Relaxed structures: BaCu2Te2

In BaCu2Te2, a fraction x of the Te atoms was replaced by Se. Every composition used one cell of 20 atoms with 8 of these sites, and the atoms and the lattice relaxed.

BaCu2Te2 (Pnma), relaxed in PBEsol (Quantum ESPRESSO):
{"group": "Pnma", "cell": {"a": 9.944, "b": 4.395, "c": 11.34}, "sites": [["Ba", "4c", 0.2463, 0.25, 0.8226], ["Cu", "4c", 0.0536, 0.25, 0.1134], ["Cu", "4c", 0.0744, 0.25, 0.5423], ["Te", "4c", 0.0292, 0.75, 0.67], ["Te", "4c", 0.16, 0.75, 0.0372]]}
